Trigonal CsTcCl6 from first principles

The starting structure is a calculated one from the Alexandria database (agm003769324).

Method
VASP relaxed the cell in r2SCAN, with PBE PAW potentials (Cl, Tc_pv, Cs_sv), a 520 eV cutoff, Gaussian smearing of 0.1 eV. A copy was also relaxed with PBEsol (Quantum ESPRESSO) and the machine-learned potential PET-MAD-S 1.6.

Computing times, on virtual CPUs of a shared Intel Xeon server
Method | k-points | One run
r2SCAN (VASP) | 7×7×7 | not given
PBEsol (Quantum ESPRESSO) | 7×7×7 | 2.3 min on 8 CPUs
TM (VASP) | 7×7×7 | not given
PET-MAD-S 1.6 | n/a | under 1 s on 1 CPU
One run is the wall time to compute the 8-atom cell from scratch, at fixed geometry with those k-points, plus any analysis of its bands, orbitals and charges, which differs between methods.

The density of states is a broadened average over interpolated bands, and can be 20% or more from the value at the Fermi level itself.

Structure
The crystal is trigonal (R-3m). Its primitive cell in fractional coordinates:
a, b, c = 7.24, 7.24, 7.24 Å; α, β, γ = 55.1°, 55.1°, 55.1°
Cl 0.5907 0.1022 0.5907
Cl 0.4093 0.8978 0.4093
Cl 0.5907 0.5907 0.1022
Cl 0.4093 0.4093 0.8978
Cl 0.1022 0.5907 0.5907
Cl 0.8978 0.4093 0.4093
Tc 0.5 0.5 0.5
Cs 0 0 0

Properties
Property | Method and value
Formation energy (eV/atom) | r2SCAN gives −1.135, PBEsol gives −1.020, PET-MAD-S 1.6 gives −1.155
Volume per atom (Å³) | r2SCAN gives 29.72, PBEsol gives 28.39, PET-MAD-S 1.6 gives 29.47
Density of states at E_F (states/eV per atom) | r2SCAN gives 1.28, PBEsol gives 1.14
Highest phonon at Γ (cm⁻¹) | PET-MAD-S 1.6 gives 354

It has no band gap in r2SCAN, and the states at the Fermi level are mainly Tc d and Cl p. Local-orbital LDA in the program SIESTA disagrees on the volume per atom, giving 25.74 Å³. The hybrid HSE06 in the program VASP has no result, as it failed a test of convergence. PBEsol+DMFT in the program w2dynamics has no result, as its self-consistent loop didn't settle.

Stability
At 0 K, local-orbital LDA in the program SIESTA finds no imaginary vibration at the zone centre, though PET-MAD-S 1.6 finds almost no stiffness against one strain.